Relaxed structures: AuCuO4F2

Sheets with different numbers of (100) layers were taken from layered AuCuO4F2, stacked as in the bulk. Indices refer to the conventional cell of the ordered crystal (C2). Each sheet stands free in vacuum, and its atoms and in-plane lattice relaxed.

A sheet of AuCuO4F2 (C2), 1 layer, relaxed in PBE+D3(BJ) (VASP):
8
Lattice="3.8006 0 0 0 6.676 0 0 0 14.8729" pbc="T T F"
O 1.166 0.601 6.372
F 1.019 3.416 6.425
O 0.891 5.988 6.392
Au 0 1.878 7.436
Cu 1.9 4.818 7.436
F 2.782 3.416 8.448
O 2.635 0.601 8.501
O 2.91 5.988 8.481

A sheet of AuCuO4F2 (C2), 2 layers, relaxed in PBE+D3(BJ) (VASP):
16
Lattice="3.9116 0 0 0 6.664 0 0 0 18.6029" pbc="T T F"
O 1.18 0.58 6.134
F 1.109 3.378 6.204
O 0.906 5.955 6.176
Au 0.021 1.872 7.184
Cu 1.963 4.808 7.198
O 2.697 0.627 8.2
F 2.926 3.434 8.166
O 2.967 6.001 8.219
F 0.862 0.102 10.437
O 0.82 2.669 10.384
O 1.09 3.959 10.403
Cu 1.824 1.476 11.405
Au 3.767 5.204 11.419
F 2.678 0.046 12.399
O 2.881 2.623 12.427
O 2.607 3.912 12.469
